Ba2PtZnN (P4/mmm)

This crystal was modelled from Ba2IrZnN (P4/mmm) by replacing Ir by Pt.

How was it computed?
Structure relaxed by PBEsol in our DFT code. Also run on that structure: the hybrid HSE06 (VASP). Relaxed separately: the machine-learned potential SevenNet-l3i5 and r2SCAN (GPAW).

Computing times, on virtual CPUs of a shared AMD EPYC server
Method | k-points | One run
PBEsol (our DFT code) | 6×6×10 | 30 s on 1 CPU
r2SCAN (GPAW) | 6×6×10 | not given
HSE06 (VASP) | 6×6×8 | not given
SevenNet-l3i5 | n/a | under 1 s on 1 CPU
One run is the wall time to compute the 5-atom cell from scratch, at fixed geometry with those k-points, plus any analysis of its bands, orbitals and charges, which differs between methods. HSE06 (VASP) takes its exact exchange from every second k-point along each axis.

HSE06 tends to make a metal's bands too wide and its moments too large, so a GGA is often nearer to measurement. The density of states is a broadened average over interpolated bands, and can be 20% or more from the value at the Fermi level itself.

Where are the atoms?
The crystal is tetragonal (P4/mmm). Its primitive cell in JSON:
{"lattice_angstrom": [[5.7262, 0.0, 0.0], [0.0, 5.7262, 0.0], [0.0, 0.0, 3.7989]], "species": ["N", "Zn", "Ba", "Ba", "Pt"], "fractional": [[0.0, 0.0, 0.5], [0.5, 0.5, 0.0], [0.0, 0.5, 0.5], [0.5, 0.0, 0.5], [0.0, 0.0, 0.0]]}

What does the calculation predict?
Property | PBEsol | HSE06 | SevenNet-l3i5 | r2SCAN
Formation energy (eV/atom) | −0.449 | n/a | −0.497 | −0.465
Volume per atom (Å³) | 24.91 | n/a | 25.61 | 26.20
Bulk modulus (GPa) | 60 | n/a | 53 | n/a
Density of states at E_F (states/eV per atom) | 0.71 | 0.54 | n/a | 0.72
Shear modulus (GPa) | 27 | n/a | 30 | n/a
Debye temperature from elasticity (K) | 220 | n/a | 231 | n/a
Highest phonon at Γ (cm⁻¹) | 814 | n/a | 878 | n/a

It has no band gap in PBEsol. It has none in HSE06 either.

What is known of its stability?
At 0 K, PBEsol finds no imaginary vibration at the zone centre, though SevenNet-l3i5 finds it unstable, with imaginary vibration in a supercell of 80 atoms (down to 26i cm⁻¹).